Relaxed structures: TaNiGa

In TaNiGa, a fraction x of the Ta atoms was replaced by Nb. Every composition used one cell of 12 atoms with 4 of these sites, and the atoms and the lattice relaxed.

TaNiGa (F-43m), relaxed in LDA (VASP):
{"group": "F-43m", "cell": {"a": 5.632}, "sites": [["Ga", "4b", 0, 0, 0.5], ["Ni", "4c", 0.25, 0.25, 0.25], ["Ta", "4a", 0, 0, 0]]}

Ta3NbNi4Ga4 (P-43m), relaxed in PBEsol (our DFT code):
{"group": "P-43m", "cell": {"a": 5.678}, "sites": [["Ga", "1b", 0.5, 0.5, 0.5], ["Ga", "3d", 0, 0, 0.5], ["Nb", "1a", 0, 0, 0], ["Ni", "4e", 0.2502, 0.2502, 0.2502], ["Ta", "3c", 0, 0.5, 0.5]]}

Ta3NbNi4Ga4 (P-43m), relaxed in r2SCAN (our DFT code):
{"group": "P-43m", "cell": {"a": 5.702}, "sites": [["Ga", "1b", 0.5, 0.5, 0.5], ["Ga", "3d", 0, 0, 0.5], ["Nb", "1a", 0, 0, 0], ["Ni", "4e", 0.2503, 0.2503, 0.2503], ["Ta", "3c", 0, 0.5, 0.5]]}

TaNbNi2Ga2 (P-4m2), relaxed in HSE06 (our DFT code):
{"group": "P-4m2", "cell": {"a": 4.027, "c": 5.696}, "sites": [["Ga", "1b", 0.5, 0.5, 0], ["Ga", "1d", 0, 0, 0.5], ["Nb", "1a", 0, 0, 0], ["Ni", "2g", 0, 0.5, 0.7499], ["Ta", "1c", 0.5, 0.5, 0.5]]}

TaNbNi2Ga2 (P-4m2), relaxed in PBEsol (our DFT code):
{"group": "P-4m2", "cell": {"a": 4.016, "c": 5.679}, "sites": [["Ga", "1b", 0.5, 0.5, 0], ["Ga", "1d", 0, 0, 0.5], ["Nb", "1a", 0, 0, 0], ["Ni", "2g", 0, 0.5, 0.7497], ["Ta", "1c", 0.5, 0.5, 0.5]]}

TaNbNi2Ga2 (P-4m2), relaxed in r2SCAN (our DFT code):
{"group": "P-4m2", "cell": {"a": 4.033, "c": 5.704}, "sites": [["Ga", "1b", 0.5, 0.5, 0], ["Ga", "1d", 0, 0, 0.5], ["Nb", "1a", 0, 0, 0], ["Ni", "2g", 0, 0.5, 0.7495], ["Ta", "1c", 0.5, 0.5, 0.5]]}

TaNbNi2Ga2 (P-4m2), relaxed in LDA (VASP):
{"group": "P-4m2", "cell": {"a": 3.982, "c": 5.632}, "sites": [["Ga", "1b", 0.5, 0.5, 0], ["Ga", "1d", 0, 0, 0.5], ["Nb", "1a", 0, 0, 0], ["Ni", "2g", 0, 0.5, 0.7498], ["Ta", "1c", 0.5, 0.5, 0.5]]}

TaNb3Ni4Ga4 (P-43m), relaxed in PBEsol (our DFT code):
{"group": "P-43m", "cell": {"a": 5.68}, "sites": [["Ga", "1b", 0.5, 0.5, 0.5], ["Ga", "3d", 0, 0, 0.5], ["Nb", "3c", 0, 0.5, 0.5], ["Ni", "4e", 0.2498, 0.2498, 0.2498], ["Ta", "1a", 0, 0, 0]]}

TaNb3Ni4Ga4 (P-43m), relaxed in r2SCAN (our DFT code):
{"group": "P-43m", "cell": {"a": 5.707}, "sites": [["Ga", "1b", 0.5, 0.5, 0.5], ["Ga", "3d", 0, 0, 0.5], ["Nb", "3c", 0, 0.5, 0.5], ["Ni", "4e", 0.2497, 0.2497, 0.2497], ["Ta", "1a", 0, 0, 0]]}

NbNiGa (F-43m), relaxed in HSE06 (our DFT code):
{"group": "F-43m", "cell": {"a": 5.696}, "sites": [["Ga", "4b", 0, 0, 0.5], ["Nb", "4a", 0, 0, 0], ["Ni", "4c", 0.25, 0.25, 0.25]]}

NbNiGa (F-43m), relaxed in PBEsol (our DFT code):
{"group": "F-43m", "cell": {"a": 5.681}, "sites": [["Ga", "4b", 0, 0, 0.5], ["Nb", "4a", 0, 0, 0], ["Ni", "4c", 0.25, 0.25, 0.25]]}

NbNiGa (F-43m), relaxed in r2SCAN (our DFT code):
{"group": "F-43m", "cell": {"a": 5.71}, "sites": [["Ga", "4b", 0, 0, 0.5], ["Nb", "4a", 0, 0, 0], ["Ni", "4c", 0.25, 0.25, 0.25]]}

NbNiGa (F-43m), relaxed in LDA (VASP):
{"group": "F-43m", "cell": {"a": 5.632}, "sites": [["Ga", "4b", 0, 0, 0.5], ["Nb", "4a", 0, 0, 0], ["Ni", "4c", 0.25, 0.25, 0.25]]}
